TlNa4Cl5 (Immm)

This crystal was built from KNa4Cl5 (Immm) by replacing K by Tl.

The geometry is from PBEsol (VASP, 450 eV cutoff) under symmetry constraints. Single-point runs followed with r2SCAN (VASP). Values from the machine-learned potential PET-OMAD-S follow a separate relaxation.

Computing times, on virtual CPUs of a shared server
Method | k-points | One run
PBEsol (VASP) | 7×7×7 | 5.1 min on 2 CPUs
r2SCAN (VASP) | 7×7×7 | 8 min on 4 CPUs
PET-OMAD-S | n/a | under 1 s on 1 CPU
One run is the wall time to compute the 10-atom cell from scratch, at fixed geometry with those k-points, plus any analysis of its bands, orbitals and charges, which differs between methods.

Spin-orbit coupling is left out of the properties listed below, though the crystal holds Tl.

Property | PBEsol | PET-OMAD-S | r2SCAN
Band gap (eV) | 3.02 | n/a | 3.45
Formation energy (eV/atom) | −1.638 | −1.634 | n/a
Volume per atom (Å³) | 24.25 | 24.37 | n/a
Bulk modulus (GPa) | n/a | 24 | n/a
Harmonic-mean electron mass (m_e) | 1.016 | n/a | 0.985

In PBEsol the gap is nearly direct; the valence edge is mainly Cl p and Tl s; the conduction edge is mainly Tl p and Cl p.

At 0 K, PET-OMAD-S finds no imaginary vibration in a supercell of 80 atoms.

Orthorhombic, Immm (No. 71), with a = 4.014 Å, b = 5.883 Å, c = 20.534 Å
Na 4i (0, 0, 0.3964), 4i (0, 0, 0.2066)
Cl 4j (1/2, 0, 0.1152), 4j (0, 1/2, 0.1981), 2d (0, 1/2, 0)
Tl 2a (0, 0, 0)

Na has 6 Cl at 2.75 to 2.95 Å; Tl has 6 Cl at 2.94 to 3.10 Å.